Crystal record: CrNbTe4 (P2/m)

CrNbTe4 was modelled from CrVTe4 (P2/m; itself made from PtO2 by substitution) by replacing V by Nb.

VASP relaxed the cell in rev-vdW-DF2, with PBE PAW potentials (Cr_pv, Nb_sv, Te), a 500 eV cutoff, Gaussian smearing of 0.1 eV.

Computing times, on virtual CPUs of a shared server
Method | k-points | One run
rev-vdW-DF2 (VASP) | 6×10×6 | 3.2 min on 12 CPUs
One run is the wall time to compute the 6-atom cell from scratch, at fixed geometry with those k-points, plus any analysis of its bands, orbitals and charges, which differs between methods.

A machine-learned potential finds that this structure, once disturbed, distorts and gains at least 7 meV per atom. The density of states is a broadened average over interpolated bands, and can be 20% or more from the value at the Fermi level itself. The spins were started parallel, and another order may lie lower.

The crystal is monoclinic, P2/m (No. 10), with a = 6.355 Å, b = 3.716 Å, c = 6.635 Å, β = 90.3°. Its sites are Nb 1a (0, 0, 0); Cr 1e (1/2, 1/2, 0); Te 2m (0.656, 0, 0.256), 2n (0.177, 1/2, 0.269).

Formation energy (eV/atom): rev-vdW-DF2 gives −0.257
Spin moment per atom (μB): rev-vdW-DF2 gives 0.39
Volume per atom (Å³): rev-vdW-DF2 gives 26.12
Density of states at E_F (states/eV per atom): rev-vdW-DF2 gives 0.51

It has no band gap in rev-vdW-DF2, and the states at the Fermi level are mainly Nb d, Cr d and Te p.